Relaxed structures: Si

One point defect at a time was put into strained Si: Si vacancy; Si interstitial; Cu interstitial. The perfect cell has 32 atoms. Its lattice was held, and the atoms relaxed.

Si (R-3m), under +1% of biaxial strain in the (111) plane, relaxed in PBEsol (VASP):
{"group": "R-3m", "cell": {"a": 3.879, "c": 9.376}, "sites": [["Si", "6c", 0, 0, 0.1256]]}

A neutral Si vacancy in Si (R-3m), under +1% of biaxial strain in the (111) plane, 32-atom cell, spin-polarized, relaxed in PBEsol (VASP):
{"group": "R3m", "cell": {"a": 15.516, "c": 9.376}, "sites": [["Si", "3a", 0, 0, 0.521], ["Si", "9b", 0.0003, 0.5002, 0.7508], ["Si", "9b", 0.0821, 0.1643, 0.4225], ["Si", "9b", 0.0825, 0.1651, 0.1676], ["Si", "9b", 0.1598, 0.0799, 0.8258], ["Si", "9b", 0.1648, 0.0824, 0.0789], ["Si", "9b", 0.1668, 0.3335, 0.8309], ["Si", "18c", 0.0006, 0.2505, 0.4995], ["Si", "18c", 0.0852, 0.4183, 0.417]]}

A neutral Si interstitial in Si (R-3m), under +1% of biaxial strain in the (111) plane, 32-atom cell, relaxed in PBEsol (VASP):
{"group": "R3m", "cell": {"a": 15.516, "c": 9.376}, "sites": [["Si", "3a", 0, 0, 0.2104], ["Si", "3a", 0, 0, 0.4975], ["Si", "3a", 0, 0, 0.7512], ["Si", "9b", 0, 0.5, 0.4999], ["Si", "9b", 0.0845, 0.169, 0.4193], ["Si", "9b", 0.0895, 0.179, 0.1657], ["Si", "9b", 0.1653, 0.0826, 0.8324], ["Si", "9b", 0.1668, 0.0834, 0.0821], ["Si", "9b", 0.1716, 0.3432, 0.0821], ["Si", "18c", 0.0016, 0.2511, 0.5033], ["Si", "18c", 0.0838, 0.4168, 0.4205]]}

A neutral Cu interstitial in Si (R-3m), under +1% of biaxial strain in the (111) plane, 32-atom cell, relaxed in PBEsol (VASP):
{"group": "R3m", "cell": {"a": 15.516, "c": 9.376}, "sites": [["Cu", "3a", 0, 0, 0.2419], ["Si", "3a", 0, 0, 0.5037], ["Si", "3a", 0, 0, 0.755], ["Si", "9b", 0, 0.5, 0.4985], ["Si", "9b", 0.0839, 0.1677, 0.4177], ["Si", "9b", 0.086, 0.1721, 0.1639], ["Si", "9b", 0.1669, 0.0834, 0.8328], ["Si", "9b", 0.1669, 0.0835, 0.084], ["Si", "9b", 0.169, 0.338, 0.0821], ["Si", "18c", 0, 0.25, 0.7513], ["Si", "18c", 0.0007, 0.2505, 0.5002]]}
